Relaxed structures: MnCO3

In MnCO3, every Mn atom was replaced by Fe or Cd. Each began in the structure of MnCO3, and the atoms and the lattice relaxed within its symmetry.

FeCO3 (R-3c), spin-polarized, not the ground state, relaxed in r2SCAN (VASP):
{"group": "R-3c", "cell": {"a": 4.691, "c": 15.092}, "sites": [["C", "6a", 0, 0, 0.25], ["Fe", "6b", 0, 0, 0], ["O", "18e", 0, 0.2754, 0.75]]}

FeCO3 (R-3c), held on the lattice of MnCO3, spin-polarized, relaxed in r2SCAN (VASP):
{"group": "R-3c", "cell": {"a": 4.775, "c": 15.513}, "sites": [["C", "6a", 0, 0, 0.25], ["Fe", "6b", 0, 0, 0], ["O", "18e", 0, 0.2717, 0.25]]}

FeCO3 (R-3c), held on the lattice of MnCO3, spin-polarized, relaxed in PBE (VASP):
{"group": "R-3c", "cell": {"a": 4.806, "c": 15.756}, "sites": [["C", "6a", 0, 0, 0.25], ["Fe", "6b", 0, 0, 0], ["O", "18e", 0, 0.2715, 0.75]]}
